Relaxed structures: Pb3SSeTe

Films of Pb3SSeTe with (11-20) faces were cut to different thicknesses. Each has the bulk's composition, and bare surfaces. The in-plane lattice was held at the bulk's, and all atoms relaxed.

Pb3SSeTe (P3m1), relaxed in PBE (VASP):
{"group": "P3m1", "cell": {"a": 4.427, "c": 10.851}, "sites": [["Pb", "1a", 0, 0, 0.3188], ["Pb", "1b", "1/3", "2/3", 0.9913], ["Pb", "1c", "2/3", "1/3", 0.6888], ["S", "1a", 0, 0, 0.8402], ["Se", "1c", "2/3", "1/3", 0.1566], ["Te", "1b", "1/3", "2/3", 0.5043]]}

The (11-20) surface of Pb3SSeTe (P3m1), 4.4 Å film, relaxed in PBE (VASP):
12
Lattice="10.8503 0 0 0 7.6672 0 0 0 15.2132" pbc="T T F"
Te 5.375 3.817 6.372
Pb 0.052 3.92 6.605
Pb 3.503 1.11 6.683
Se 9.133 1.317 6.711
Pb 7.311 6.49 6.768
S 1.751 6.348 6.984
S 1.751 2.514 8.229
Pb 7.311 2.657 8.445
Pb 3.503 4.944 8.531
Se 9.133 5.15 8.503
Pb 0.052 0.086 8.608
Te 5.375 7.651 8.841

The (11-20) surface of Pb3SSeTe (P3m1), 6.6 Å film, relaxed in PBE (VASP):
18
Lattice="10.8503 0 0 0 7.6672 0 0 0 17.4264" pbc="T T F"
Te 5.282 3.669 6.353
Se 8.991 1.155 6.625
Pb 3.502 1.447 6.648
Pb 7.542 6.591 6.578
Pb 0.219 4.06 6.689
S 1.646 6.162 6.757
Pb 0.069 0.016 8.713
S 1.726 2.552 8.713
Pb 7.271 2.557 8.713
Pb 3.486 5.044 8.713
Se 9.077 5.081 8.713
Te 5.385 7.589 8.713
Pb 0.219 4.06 10.737
S 1.646 6.162 10.669
Se 8.991 1.155 10.802
Pb 3.502 1.447 10.778
Pb 7.542 6.591 10.848
Te 5.282 3.669 11.074

The (11-20) surface of Pb3SSeTe (P3m1), 8.9 Å film, relaxed in PBE (VASP):
24
Lattice="10.8503 0 0 0 7.6672 0 0 0 19.6395" pbc="T T F"
Te 5.33 3.781 6.223
Se 9.144 1.239 6.541
Pb 3.426 1.239 6.567
Pb 0.127 3.978 6.614
Pb 7.445 6.501 6.554
S 1.696 6.325 6.782
S 1.74 2.513 8.328
Pb 7.307 2.621 8.311
Pb 3.519 4.999 8.401
Pb 0.046 0.071 8.513
Se 9.074 5.124 8.478
Te 5.397 7.611 8.558
Te 5.397 3.777 11.082
Pb 0.046 3.904 11.126
Pb 3.519 1.166 11.239
Se 9.074 1.291 11.161
S 1.74 6.346 11.311
Pb 7.307 6.455 11.328
S 1.696 2.492 12.857
Pb 0.127 0.144 13.026
Pb 7.445 2.668 13.086
Pb 3.426 5.072 13.073
Se 9.144 5.073 13.099
Te 5.33 7.615 13.416
